Relaxed structures: V4GaGe

In V4GaGe, every Ge atom was replaced by Si or Pb. Each began in the structure of V4GaGe, and the atoms and the lattice relaxed within its symmetry.

V4GaGe (P4/mmm), relaxed in PBEsol (GPAW):
{"group": "P4/mmm", "cell": {"a": 3.142, "c": 8.186}, "sites": [["Ga", "1a", 0, 0, 0], ["Ge", "1d", 0.5, 0.5, 0.5], ["V", "2g", 0, 0, 0.329], ["V", "2h", 0.5, 0.5, 0.1789]]}

V4GaGe (P4/mmm), relaxed in LDA (VASP):
{"group": "P4/mmm", "cell": {"a": 3.105, "c": 8.087}, "sites": [["Ga", "1a", 0, 0, 0], ["Ge", "1d", 0.5, 0.5, 0.5], ["V", "2g", 0, 0, 0.3281], ["V", "2h", 0.5, 0.5, 0.1786]]}

V4GaSi (P4/mmm), relaxed in PBEsol (GPAW):
{"group": "P4/mmm", "cell": {"a": 3.116, "c": 8.141}, "sites": [["Ga", "1a", 0, 0, 0], ["Si", "1d", 0.5, 0.5, 0.5], ["V", "2g", 0, 0, 0.3343], ["V", "2h", 0.5, 0.5, 0.1817]]}

V4GaSi (P4/mmm), relaxed in LDA (VASP):
{"group": "P4/mmm", "cell": {"a": 3.081, "c": 8.047}, "sites": [["Ga", "1a", 0, 0, 0], ["Si", "1d", 0.5, 0.5, 0.5], ["V", "2g", 0, 0, 0.333], ["V", "2h", 0.5, 0.5, 0.1812]]}

V4GaPb (P4/mmm), relaxed in PBEsol (GPAW):
{"group": "P4/mmm", "cell": {"a": 3.202, "c": 8.741}, "sites": [["Ga", "1a", 0, 0, 0], ["Pb", "1d", 0.5, 0.5, 0.5], ["V", "2g", 0, 0, 0.2987], ["V", "2h", 0.5, 0.5, 0.1693]]}

V4GaPb (P4/mmm), relaxed in LDA (VASP):
{"group": "P4/mmm", "cell": {"a": 3.164, "c": 8.664}, "sites": [["Ga", "1a", 0, 0, 0], ["Pb", "1d", 0.5, 0.5, 0.5], ["V", "2g", 0, 0, 0.297], ["V", "2h", 0.5, 0.5, 0.1689]]}

V4GaPb (P4/mmm), held on the lattice of V4GaGe, relaxed in r2SCAN (VASP):
{"group": "P4/mmm", "cell": {"a": 3.156, "c": 8.196}, "sites": [["Ga", "1a", 0, 0, 0], ["Pb", "1d", 0.5, 0.5, 0.5], ["V", "2g", 0, 0, 0.3054], ["V", "2h", 0.5, 0.5, 0.1645]]}

V4GaPb (P4/mmm), held on the lattice of V4GaGe, relaxed in PBEsol (GPAW):
{"group": "P4/mmm", "cell": {"a": 3.142, "c": 8.187}, "sites": [["Ga", "1a", 0, 0, 0], ["Pb", "1d", 0.5, 0.5, 0.5], ["V", "2g", 0, 0, 0.3057], ["V", "2h", 0.5, 0.5, 0.1654]]}

V4GaPb (P4/mmm), held on the lattice of V4GaGe, relaxed in LDA (VASP):
{"group": "P4/mmm", "cell": {"a": 3.105, "c": 8.087}, "sites": [["Ga", "1a", 0, 0, 0], ["Pb", "1d", 0.5, 0.5, 0.5], ["V", "2g", 0, 0, 0.3044], ["V", "2h", 0.5, 0.5, 0.1647]]}
